Relaxed structures: Au3NbSe3S

In Au3NbSe3S, one Nb atom in 4 was replaced by Mo, Ta or W. All runs used one cell of 32 atoms, in which the atoms and the lattice relaxed.

Mo substituting for Nb in Au3NbSe3S (R3m), 1 in 4, spin-polarized, relaxed in PBE:
{"group": "R3m", "cell": {"a": 17.033, "c": 10.758}, "sites": [["Au", "9b", 0.084, 0.1681, 0.1656], ["Au", "9b", 0.1661, 0.083, 0.8288], ["Au", "18c", 0.0838, 0.4161, 0.1641], ["Mo", "3a", 0, 0, 0.9999], ["Nb", "9b", 0.0001, 0.5, 0.9998], ["S", "3a", 0, 0, 0.7843], ["S", "9b", 0.1667, 0.3334, 0.1136], ["Se", "9b", 0.0857, 0.1714, 0.41], ["Se", "9b", 0.1591, 0.0795, 0.0744], ["Se", "18c", 0.0854, 0.4141, 0.4091]]}

Ta substituting for Nb in Au3NbSe3S (R3m), 1 in 4, relaxed in PBE:
{"group": "R3m", "cell": {"a": 17.041, "c": 10.762}, "sites": [["Au", "9b", 0.0841, 0.1682, 0.165], ["Au", "9b", 0.1666, 0.0833, 0.8299], ["Au", "18c", 0.0838, 0.4161, 0.164], ["Nb", "9b", 0, 0.5, 0.9997], ["S", "3a", 0, 0, 0.7817], ["S", "9b", 0.1667, 0.3334, 0.1137], ["Se", "9b", 0.0858, 0.1716, 0.4095], ["Se", "9b", 0.1613, 0.0806, 0.0756], ["Se", "18c", 0.0856, 0.4141, 0.4091], ["Ta", "3a", 0, 0, 0.0002]]}

W substituting for Nb in Au3NbSe3S (R3m), 1 in 4, spin-polarized, relaxed in PBE:
{"group": "R3m", "cell": {"a": 17.041, "c": 10.781}, "sites": [["Au", "9b", 0.0839, 0.1679, 0.1654], ["Au", "9b", 0.1667, 0.0833, 0.8293], ["Au", "18c", 0.0836, 0.4159, 0.1638], ["Nb", "9b", 0.1667, 0.3333, 0.333], ["S", "3a", 0, 0, 0.7875], ["S", "9b", 0, 0.5, 0.7807], ["Se", "9b", 0.0858, 0.1717, 0.4097], ["Se", "9b", 0.1585, 0.0793, 0.0741], ["Se", "18c", 0.0854, 0.4142, 0.4086], ["W", "3a", 0, 0, 0.0011]]}
